Relaxed structures: MoSn3Se8

In MoSn3Se8, every Mo atom was replaced by Zr or W. Each began in the structure of MoSn3Se8, and the atoms and the lattice relaxed within its symmetry.

ZrSn3Se8 (P-3m1), relaxed in rVV10:
{"group": "P-3m1", "cell": {"a": 3.9, "c": 24.451}, "sites": [["Se", "2d", "1/3", "2/3", 0.064], ["Se", "2d", "1/3", "2/3", 0.317], ["Se", "2d", "1/3", "2/3", 0.5663], ["Se", "2d", "1/3", "2/3", 0.8155], ["Sn", "1b", 0, 0, 0.5], ["Sn", "2c", 0, 0, 0.2506], ["Zr", "1a", 0, 0, 0]]}
